Relaxed structures: Rh

One point defect at a time was put into pure Rh: Rh vacancy; O interstitial; N interstitial. The perfect cell has 27 atoms. Its lattice was held, and the atoms relaxed.

A neutral O interstitial in Rh (Fm-3m), 27-atom cell, relaxed in PBEsol:
{"group": "F-43m", "cell": {"a": 11.339}, "sites": [["O", "4b", 0, 0, 0.5], ["Rh", "4c", 0.25, 0.25, 0.25], ["Rh", "16e", 0.0832, 0.0832, 0.9168], ["Rh", "16e", 0.0947, 0.0947, 0.5947], ["Rh", "24g", 0.0832, 0.25, 0.75], ["Rh", "48h", 0.0837, 0.0837, 0.2493]]}
